Crystal record: Al4As3P (P-43m)

Al4As3P was built from AlAs (F-43m) by replacing 25% of the As by P in an ordered pattern.

Method
We optimised the atoms and lattice with plane-wave PBE in VASP, keeping the symmetry. We then ran the hybrid PBE0@PBE (GPAW) on the result.

Computing times, on virtual CPUs of a shared server
Method | k-points | One run
PBE (VASP) | 5×5×5 | not given
PBE0@PBE (GPAW) | 3×3×3 | 24 s on 2 CPUs
One run is the wall time to compute the 8-atom cell from scratch, at fixed geometry with those k-points, plus any analysis of its bands, orbitals and charges, which differs between methods.

The formation energy's elemental references include orthorhombic P. The hardness isn't simulated, but is estimated as 0.151 times the shear modulus, by Teter's empirical rule. In tests on known covalent crystals, that was typically within 20% of the measured hardness, and at times 50% off. It leaves out the hardening of real samples by alloying, dopants and other defects.

Structure
The crystal is cubic, P-43m (No. 215), with a = 5.674 Å. Its sites are Al 4e (0.255, 0.255, 0.255); P 1b (1/2, 1/2, 1/2); As 3d (0, 0, 1/2). Al has 3 As at 2.47 and 1 P at 2.41 Å.

Stability
At 0 K, PBE finds no imaginary vibration at the zone centre. Its PBE energy of mixing from AlAs and AlP in the F-43m structure is +6 meV/atom.

Properties
Property | Method and value
Band gap (eV) | PBE gives 1.38, PBE0@PBE gives 2.65
Formation energy (eV/atom) | PBE gives −0.519
Volume per atom (Å³) | PBE gives 22.83
Mean static permittivity | PBE gives 11.3
Bulk modulus (GPa) | PBE gives 71
Vickers hardness estimate (GPa) | PBE gives 6.3
Harmonic-mean electron mass (m_e) | PBE gives 0.309
Harmonic-mean hole mass (m_e) | PBE gives 0.25
Mean electronic permittivity | PBE gives 9.15
Shear modulus (GPa) | PBE gives 42

In PBE the gap is direct in this ordered cell; the valence edge is mainly As p; the conduction edge is mainly Al p and As s. The tight-binding model GFN1-xTB disagrees on the Vickers hardness estimate, giving 4.6 GPa.